Computed properties of Nb8Se3S (I4mm)

Nb8Se3S was modelled from Nb2Se (P4/nmm) by replacing 25% of the Se by S in an ordered pattern.

Method
We optimised the atoms and lattice with plane-wave r2SCAN+D3(BJ), keeping the symmetry. For comparison we relaxed it with the hybrid HSE06+D3(BJ).

Computing times, on virtual CPUs of a shared AMD EPYC server
Method | k-points | One run
r2SCAN+D3(BJ) | 7×7×7 | 2.1 min on 1 CPU
r2SCAN | 7×7×7 | 72 s on 1 CPU
HSE06+D3(BJ) | 7×7×7 | 86 s on 16 CPUs
One run is the wall time to compute the 12-atom cell from scratch, at fixed geometry with those k-points, plus any analysis of its bands, orbitals and charges, which differs between methods.

The formation energy's elemental references include the S8 molecule. HSE06+D3(BJ): In tests on layered crystals, this functional made a layer's own lattice about 1% too small, and put the layers about 3% too close. HSE06+D3(BJ) tends to make a metal's bands too wide and its moments too large, so a GGA is often nearer to measurement. The density of states is a broadened average over interpolated bands, and can be 20% or more from the value at the Fermi level itself. The k-mesh alone can make changes of about 3% in the density of states, so its trend here is hardly resolved.

Structure
The crystal is tetragonal (I4mm). Its primitive cell in fractional coordinates:
a, b, c = 4.763, 4.763, 10.266 Å; α, β, γ = 103.41°, 103.41°, 90°
S 0.9238 0.9238 0.3476
Se 0.4362 0.4362 0.3724
Se 0.5657 0.0657 0.6315
Se 0.0657 0.5657 0.6315
Nb 0.7889 0.7889 0.0777
Nb 0.2901 0.2901 0.0802
Nb 0.7117 0.2117 0.9234
Nb 0.2117 0.7117 0.9234
Nb 0.1257 0.1257 0.7515
Nb 0.6261 0.6261 0.7521
Nb 0.3772 0.8772 0.2544
Nb 0.8772 0.3772 0.2544

Stability
Its r2SCAN+D3(BJ) energy of mixing from Nb2Se and Nb2S in the P4/nmm structure is +4 meV/atom.

Properties
Property | Method and value
Formation energy (eV/atom) | r2SCAN+D3(BJ) gives −0.674, HSE06+D3(BJ) gives −0.722
Volume per atom (Å³) | r2SCAN+D3(BJ) gives 18.33, HSE06+D3(BJ) gives 16.89
Density of states within 0.4 eV of E_F (states/eV per atom) | r2SCAN+D3(BJ) gives 0.56, HSE06+D3(BJ) gives 0.40

It has no band gap in r2SCAN+D3(BJ), and the states at the Fermi level are mainly Nb d. It has none in HSE06+D3(BJ) either. The tight-binding model GFN1-xTB disagrees on the density of states within 0.4 eV of E_F, giving 1.63 states/eV per atom.